Relaxed structures: Nb2TiVO8

In Nb2TiVO8, every V atom was replaced by Mo, Ta or W. Each began in the structure of Nb2TiVO8, and the atoms and the lattice relaxed within its symmetry.

Nb2TiVO8 (Cm), spin-polarized, relaxed in r2SCAN:
{"group": "Cm", "cell": {"a": 12.317, "b": 3.896, "c": 6.657, "beta": 106.77}, "sites": [["Nb", "2a", 0.2019, 0, 0.7901], ["Nb", "2a", 0.3953, 0.5, 0.7804], ["O", "2a", 0.0587, 0, 0.8618], ["O", "2a", 0.1326, 0.5, 0.2041], ["O", "2a", 0.1418, 0, 0.5071], ["O", "2a", 0.2345, 0.5, 0.8525], ["O", "2a", 0.2583, 0, 0.1404], ["O", "2a", 0.3574, 0.5, 0.4995], ["O", "2a", 0.3774, 0, 0.823], ["O", "2a", 0.4453, 0.5, 0.1374], ["Ti", "2a", 0.1001, 0, 0.2062], ["V", "2a", 0.2968, 0.5, 0.1976]]}

Nb2TiMoO8 (Cm), spin-polarized, not the ground state, unstable to distortion according to a learned potential, relaxed in r2SCAN (doubtful):
{"group": "Cm", "cell": {"a": 12.405, "b": 3.977, "c": 6.693, "beta": 106.6}, "sites": [["Mo", "2a", 0.2945, 0.5, 0.2027], ["Nb", "2a", 0.2034, 0, 0.7848], ["Nb", "2a", 0.3971, 0.5, 0.7895], ["O", "2a", 0.0601, 0, 0.8615], ["O", "2a", 0.1293, 0.5, 0.2026], ["O", "2a", 0.1432, 0, 0.5049], ["O", "2a", 0.2339, 0.5, 0.8515], ["O", "2a", 0.2572, 0, 0.14], ["O", "2a", 0.3565, 0.5, 0.5054], ["O", "2a", 0.3778, 0, 0.8214], ["O", "2a", 0.447, 0.5, 0.1329], ["Ti", "2a", 0.0999, 0, 0.2028]]}

Nb2TiTaO8 (Cm), relaxed in r2SCAN:
{"group": "Cm", "cell": {"a": 12.713, "b": 3.885, "c": 6.785, "beta": 110.58}, "sites": [["Nb", "2a", 0.1963, 0, 0.7603], ["Nb", "2a", 0.4049, 0.5, 0.8337], ["O", "2a", 0.0634, 0, 0.8367], ["O", "2a", 0.1308, 0.5, 0.1686], ["O", "2a", 0.1446, 0, 0.483], ["O", "2a", 0.2305, 0.5, 0.8511], ["O", "2a", 0.2692, 0, 0.1614], ["O", "2a", 0.3557, 0.5, 0.509], ["O", "2a", 0.3772, 0, 0.8494], ["O", "2a", 0.4368, 0.5, 0.1641], ["Ta", "2a", 0.3002, 0.5, 0.2266], ["Ti", "2a", 0.0903, 0, 0.1561]]}

Nb2TiWO8 (Cm), unstable to distortion according to a learned potential, relaxed in r2SCAN:
{"group": "Cm", "cell": {"a": 12.387, "b": 4.004, "c": 6.436, "beta": 107.89}, "sites": [["Nb", "2a", 0.1072, 0, 0.1974], ["Nb", "2a", 0.2924, 0.5, 0.2028], ["O", "2a", 0.0547, 0, 0.8349], ["O", "2a", 0.1148, 0.5, 0.173], ["O", "2a", 0.1518, 0, 0.5061], ["O", "2a", 0.223, 0.5, 0.8257], ["O", "2a", 0.2842, 0, 0.1787], ["O", "2a", 0.348, 0.5, 0.5001], ["O", "2a", 0.373, 0, 0.8207], ["O", "2a", 0.4392, 0.5, 0.1419], ["Ti", "2a", 0.4016, 0.5, 0.8042], ["W", "2a", 0.2101, 0, 0.8145]]}

Nb2TiTaO8 (Cm), held on the lattice of Nb2TiVO8, relaxed in PBEsol:
{"group": "Cm", "cell": {"a": 12.226, "b": 3.901, "c": 6.572, "beta": 106.74}, "sites": [["Nb", "2a", 0.2045, 0, 0.7559], ["Nb", "2a", 0.4017, 0.5, 0.8334], ["O", "2a", 0.0645, 0, 0.8341], ["O", "2a", 0.1226, 0.5, 0.1703], ["O", "2a", 0.1509, 0, 0.4767], ["O", "2a", 0.2273, 0.5, 0.8539], ["O", "2a", 0.2684, 0, 0.1598], ["O", "2a", 0.3481, 0.5, 0.5109], ["O", "2a", 0.3871, 0, 0.8561], ["O", "2a", 0.4395, 0.5, 0.1717], ["Ta", "2a", 0.2945, 0.5, 0.2244], ["Ti", "2a", 0.0908, 0, 0.1526]]}

Nb2TiTaO8 (Cm), held on the lattice of Nb2TiVO8, relaxed in r2SCAN:
{"group": "Cm", "cell": {"a": 12.318, "b": 3.895, "c": 6.658, "beta": 106.76}, "sites": [["Nb", "2a", 0.2036, 0, 0.7524], ["Nb", "2a", 0.4044, 0.5, 0.8343], ["O", "2a", 0.0672, 0, 0.8375], ["O", "2a", 0.1241, 0.5, 0.1704], ["O", "2a", 0.1482, 0, 0.4775], ["O", "2a", 0.2297, 0.5, 0.8516], ["O", "2a", 0.2677, 0, 0.1647], ["O", "2a", 0.3505, 0.5, 0.5108], ["O", "2a", 0.3855, 0, 0.8543], ["O", "2a", 0.4354, 0.5, 0.1654], ["Ta", "2a", 0.2949, 0.5, 0.23], ["Ti", "2a", 0.0889, 0, 0.151]]}
